Relaxed structures: KSnBr3

One point defect at a time was put into KSnBr3: Sn-on-Br antisite (next to 2 Sn); K interstitial; Br interstitial. The perfect cell has 30 atoms. Its lattice was held, and the atoms relaxed.

KSnBr3 (Cmcm), relaxed in r2SCAN:
{"group": "Cmcm", "cell": {"a": 4.348, "b": 14.227, "c": 10.995}, "sites": [["Br", "4c", 0, 0.0762, 0.75], ["Br", "8f", 0, 0.3606, 0.5579], ["K", "4c", 0, 0.2512, 0.25], ["Sn", "4a", 0, 0, 0]]}

A neutral Sn-on-Br antisite (next to 2 Sn) in KSnBr3 (Cmcm), 30-atom cell, spin-polarized, relaxed in r2SCAN:
30
Lattice="6.5223 -7.1136 0 -6.5223 -7.1136 0 0 0 -10.995" pbc="T T T"
Sn 2.174 -7.414 -10.915
Br -4.348 -5.461 -10.32
Br -0.253 -5.34 -10.264
Br 4.601 -5.34 -10.264
K 2.174 -3.772 -8.567
Br -2.28 -8.333 -8.479
Br 0.106 -1.219 -8.479
Br 2.174 -8.327 -8.321
K -0.073 -10.677 -8.133
K -2.101 -3.563 -8.133
Br -4.348 -4.914 -6.179
Br -2.497 -11.216 -5.832
Br 0.323 -4.102 -5.832
Sn -6.336 -7.026 -5.673
Sn -2.36 -7.026 -5.673
Sn 2.174 -6.748 -5.457
Br 0.158 -8.682 -4.89
Br 4.191 -8.682 -4.89
Sn -4.348 -9.102 -4.538
Br 0.215 -13.235 -2.996
K 2.174 -10.582 -3.049
Br -2.389 -6.121 -2.996
Br 2.174 -6.102 -2.789
K -2.022 -10.968 -2.463
K -0.153 -3.854 -2.463
Br -4.348 -9.457 -0.59
Br 0.194 -9.324 -0.579
Br 4.155 -9.324 -0.579
Sn -2.235 -7.306 -0.042
Sn 0.061 -0.192 -0.042

A neutral Sn-on-Br antisite (next to 2 Sn) in KSnBr3 (Cmcm), 30-atom cell, spin-polarized, relaxed in PBEsol:
30
Lattice="6.4462 -7.017 0 -6.4462 -7.017 0 0 0 -10.9179" pbc="T T T"
Sn 2.149 -7.195 -10.854
Br -4.297 -5.27 -10.29
Br -0.155 -5.2 -10.239
Br 4.452 -5.2 -10.239
K 2.149 -3.629 -8.481
Br -2.238 -8.176 -8.359
Br 0.089 -1.159 -8.359
Br 2.149 -8.123 -8.212
K -0.041 -10.517 -8.085
K -2.107 -3.5 -8.085
Br -4.297 -4.917 -6.117
Br -2.44 -11.192 -5.776
Br 0.291 -4.175 -5.776
Sn -6.337 -6.984 -5.656
Sn -2.258 -6.984 -5.656
Sn 2.149 -6.699 -5.447
Br 0.134 -8.662 -4.87
Br 4.163 -8.662 -4.87
Sn -4.297 -9.051 -4.591
K 2.149 -10.493 -2.957
Br 0.203 -13.138 -2.901
Br -2.352 -6.121 -2.901
Br 2.149 -6.056 -2.729
K -1.999 -10.827 -2.461
K -0.15 -3.81 -2.461
Br -4.297 -9.216 -0.635
Br 0.125 -9.135 -0.569
Br 4.173 -9.135 -0.569
Sn -2.194 -7.153 -0.08
Sn 0.045 -0.136 -0.08

A neutral K interstitial in KSnBr3 (Cmcm), 30-atom cell, relaxed in r2SCAN:
{"group": "Amm2", "cell": {"a": 10.995, "b": 13.045, "c": 14.227}, "sites": [["Br", "2a", 0, 0, 0.2587], ["Br", "2b", 0.5, 0, 0.406], ["Br", "4c", 0.2104, 0, 0.0031], ["Br", "4c", 0.3086, 0, 0.6938], ["Br", "4d", 0, 0.183, 0.7398], ["Br", "4e", 0.5, 0.1672, 0.9096], ["Br", "8f", 0.1953, 0.1659, 0.469], ["Br", "8f", 0.3174, 0.1789, 0.1991], ["K", "2a", 0, 0, 0.5726], ["K", "2a", 0, 0, 0.8636], ["K", "2b", 0.5, 0, 0.0888], ["K", "4d", 0, 0.1612, 0.0812], ["K", "4e", 0.5, 0.1608, 0.5787], ["Sn", "4c", 0.2491, 0, 0.3339], ["Sn", "8f", 0.2601, 0.1716, 0.8307]]}

A neutral K interstitial in KSnBr3 (Cmcm), 30-atom cell, relaxed in PBEsol:
{"group": "Amm2", "cell": {"a": 10.918, "b": 12.892, "c": 14.034}, "sites": [["Br", "2a", 0, 0, 0.2551], ["Br", "2b", 0.5, 0, 0.4071], ["Br", "4c", 0.2098, 0, 0.9916], ["Br", "4c", 0.3002, 0, 0.6973], ["Br", "4d", 0, 0.1956, 0.7465], ["Br", "4e", 0.5, 0.1702, 0.9097], ["Br", "8f", 0.1964, 0.1643, 0.4744], ["Br", "8f", 0.3158, 0.1711, 0.1965], ["K", "2a", 0, 0, 0.5756], ["K", "2a", 0, 0, 0.8509], ["K", "2b", 0.5, 0, 0.0846], ["K", "4d", 0, 0.161, 0.0766], ["K", "4e", 0.5, 0.1608, 0.5827], ["Sn", "4c", 0.2492, 0, 0.3333], ["Sn", "8f", 0.2584, 0.1756, 0.8332]]}

A neutral Br interstitial in KSnBr3 (Cmcm), 30-atom cell, relaxed in r2SCAN:
{"group": "Amm2", "cell": {"a": 10.995, "b": 13.045, "c": 14.227}, "sites": [["Br", "2a", 0, 0, 0.2824], ["Br", "2a", 0, 0, 0.8542], ["Br", "2b", 0.5, 0, 0.3852], ["Br", "4c", 0.2401, 0, 0.0056], ["Br", "4c", 0.3073, 0, 0.6973], ["Br", "4d", 0, 0.2201, 0.7302], ["Br", "4e", 0.5, 0.165, 0.8968], ["Br", "8f", 0.1997, 0.1527, 0.4729], ["Br", "8f", 0.3159, 0.1752, 0.2089], ["K", "2a", 0, 0, 0.6139], ["K", "2b", 0.5, 0, 0.0931], ["K", "4d", 0, 0.1486, 0.0486], ["K", "4e", 0.5, 0.1712, 0.5726], ["Sn", "4c", 0.2458, 0, 0.3369], ["Sn", "8f", 0.2383, 0.1598, 0.8333]]}

A neutral Br interstitial in KSnBr3 (Cmcm), 30-atom cell, relaxed in PBEsol:
{"group": "Amm2", "cell": {"a": 10.918, "b": 12.892, "c": 14.034}, "sites": [["Br", "2a", 0, 0, 0.29], ["Br", "2a", 0, 0, 0.8535], ["Br", "2b", 0.5, 0, 0.3894], ["Br", "4c", 0.242, 0, 0.9995], ["Br", "4c", 0.3057, 0, 0.6935], ["Br", "4d", 0, 0.2218, 0.7327], ["Br", "4e", 0.5, 0.1664, 0.893], ["Br", "8f", 0.2016, 0.1604, 0.4752], ["Br", "8f", 0.3129, 0.1669, 0.2081], ["K", "2a", 0, 0, 0.613], ["K", "2b", 0.5, 0, 0.0896], ["K", "4d", 0, 0.1496, 0.0495], ["K", "4e", 0.5, 0.1733, 0.5744], ["Sn", "4c", 0.2482, 0, 0.3378], ["Sn", "8f", 0.2368, 0.1592, 0.8339]]}
